Tetragonal CaCuN from first principles

The starting structure is a calculated one from the Alexandria database (agm002164305).

The geometry is from r2SCAN (VASP, 520 eV cutoff) under symmetry constraints. Single-point runs followed with the hybrid HSE06 (VASP). Values from PBEsol (VASP) follow a separate relaxation.

Computing times, on virtual CPUs of a shared Intel Xeon server
Method | k-points | One run
r2SCAN (VASP) | 7×7×4 | not given
r2SCAN (GPAW) | 7×7×4 | 4.4 min on 4 CPUs
PBEsol (VASP) | 7×7×4 | not given
HLE17 (VASP) | 7×7×4 | not given
SCAN (GPAW) | 7×7×4 | 4.4 min on 2 CPUs
HSE06 (VASP) | 4×4×2 | not given
sX-LDA (VASP) | 4×4×2 | not given
One run is the wall time to compute the 6-atom cell from scratch, at fixed geometry with those k-points, plus any analysis of its bands, orbitals and charges, which differs between methods.

For the thermal conductivity, force constants were fitted to randomly displaced supercells, with k-meshes of their own, for the phonons' Boltzmann equation with three-phonon, four-phonon and isotope scattering. The crystal is perfect, ordered and at its 0 K volume, and conduction and scattering by electrons are left out. With r2SCAN or PBEsol, half of about 90 measured crystals came within a fifth and nine in ten within a factor of 2, not counting the softest and most anharmonic, for which no value is given. Where no program gave Born charges under r2SCAN, PBEsol's were used, which in eleven tests changed a value by up to 4%.

The crystal is tetragonal (P42/mmc). Its primitive cell in POSCAR format:
CaCuN
1.0
3.6779 0 0
0 3.6779 0
0 0 6.7643
N Ca Cu
2 2 2
Direct
0 0.5 0
0.5 0 0.5
0 0 0.25
0 0 0.75
0.5 0.5 0
0.5 0.5 0.5

Property | r2SCAN | HSE06 | PBEsol
Band gap (eV) | 0.54 | 1.44 | 0.22
Formation energy (eV/atom) | −0.675 | n/a | −0.628
Volume per atom (Å³) | 15.25 | n/a | 14.90
Mean lattice thermal conductivity at 300 K (W/(m K)) | 12.2 | n/a | 10.2
Bulk modulus (GPa) | n/a | n/a | 104

In r2SCAN the gap is nearly direct; the valence edge is mainly Cu d and N p; the conduction edge is mainly Ca d and Cu p.

At 0 K, r2SCAN finds no imaginary vibration at the zone centre.